Tetragonal LaAg2AlPb from first principles

LaAg2AlPb was modelled from LaAg2Sn2 (I4/mmm) by replacing Sn by Al, then making a 1 + 1 superlattice of Al and Pb (001) planes (on the ordered crystal's own axes).

How was it computed?
We optimised the atoms and lattice with plane-wave r2SCAN in VASP, keeping the symmetry. We then ran the hybrid HSE06 (VASP) on the result. For comparison we relaxed it with PBEsol (VASP) and the machine-learned potential PET-OMat-S.

Computing times, on virtual CPUs of a shared AMD EPYC server
Method | k-points | One run
r2SCAN (VASP) | 9×9×9 | not given
r2SCAN (GPAW) | 9×9×9 | 4.5 min on 8 CPUs
PBEsol (VASP) | 9×9×9 | not given
MS-PBEl (VASP) | 9×9×9 | not given
SCAN (VASP) | 9×9×9 | not given
HSE06 (VASP) | 8×8×8 | not given
PET-OMat-S | n/a | under 1 s on 1 CPU
One run is the wall time to compute the 5-atom cell from scratch, at fixed geometry with those k-points, plus any analysis of its bands, orbitals and charges, which differs between methods. HSE06 (VASP) takes its exact exchange from every second k-point along each axis.

HSE06 tends to make a metal's bands too wide and its moments too large, so a GGA is often nearer to measurement. The density of states is a broadened average over interpolated bands, and can be 20% or more from the value at the Fermi level itself.

Where are the atoms?
data_LaAg2AlPb
_symmetry_space_group_name_H-M 'I4mm'
_symmetry_Int_Tables_number 107
_cell_length_a 4.567
_cell_length_b 4.567
_cell_length_c 11.342
_cell_angle_alpha 90
_cell_angle_beta 90
_cell_angle_gamma 90
loop_
_atom_site_label
_atom_site_fract_x
_atom_site_fract_y
_atom_site_fract_z
Ag1 0 0.5 0.237
Pb1 0 0 0.3907
Al1 0 0 0.6296
La1 0 0 0.0058

What does the calculation predict?
Property | r2SCAN | HSE06 | PBEsol | PET-OMat-S
Formation energy (eV/atom) | −0.382 | n/a | −0.335 | −0.319
Volume per atom (Å³) | 23.66 | n/a | 22.90 | 24.08
Bulk modulus (GPa) | n/a | n/a | n/a | 63
Density of states within 0.4 eV of E_F (states/eV per atom) | 0.38 | 0.31 | 0.41 | n/a

It has no band gap in r2SCAN. It has none in HSE06 either.

What is known of its stability?
At 0 K, PET-OMat-S finds no imaginary vibration in a supercell of 40 atoms.